Relaxed structures: ScHf3

A uniaxial stress strained ScHf3 along [0001]. Positive strain is tensile. The atoms and the rest of the lattice relaxed, so that the only stress is the imposed one.

ScHf3 (P63/mmc), -1.6% uniaxial strain along [0001], relaxed in PBE (VASP):
{"group": "P6_3/mmc", "cell": {"a": 6.463, "c": 4.965}, "sites": [["Hf", "6h", 0.1666, 0.3332, 0.25], ["Sc", "2d", "1/3", "2/3", 0.75]]}

ScHf3 (P63/mmc), -0.8% uniaxial strain along [0001], relaxed in PBE (VASP):
{"group": "P6_3/mmc", "cell": {"a": 6.45, "c": 5.006}, "sites": [["Hf", "6h", 0.1665, 0.333, 0.25], ["Sc", "2d", "1/3", "2/3", 0.75]]}

ScHf3 (P63/mmc), +0.8% uniaxial strain along [0001], relaxed in PBE (VASP):
{"group": "P6_3/mmc", "cell": {"a": 6.425, "c": 5.086}, "sites": [["Hf", "6h", 0.1664, 0.3328, 0.25], ["Sc", "2d", "1/3", "2/3", 0.75]]}

ScHf3 (P63/mmc), +1.6% uniaxial strain along [0001], relaxed in PBE (VASP):
{"group": "P6_3/mmc", "cell": {"a": 6.413, "c": 5.127}, "sites": [["Hf", "6h", 0.1663, 0.3327, 0.25], ["Sc", "2d", "1/3", "2/3", 0.75]]}

ScHf3 (P63/mmc), +1.6% uniaxial strain along [0001], other dimensions held, relaxed in PBE (VASP):
{"group": "P6_3/mmc", "cell": {"a": 6.438, "c": 5.127}, "sites": [["Hf", "6h", 0.1663, 0.3325, 0.25], ["Sc", "2d", "1/3", "2/3", 0.75]]}
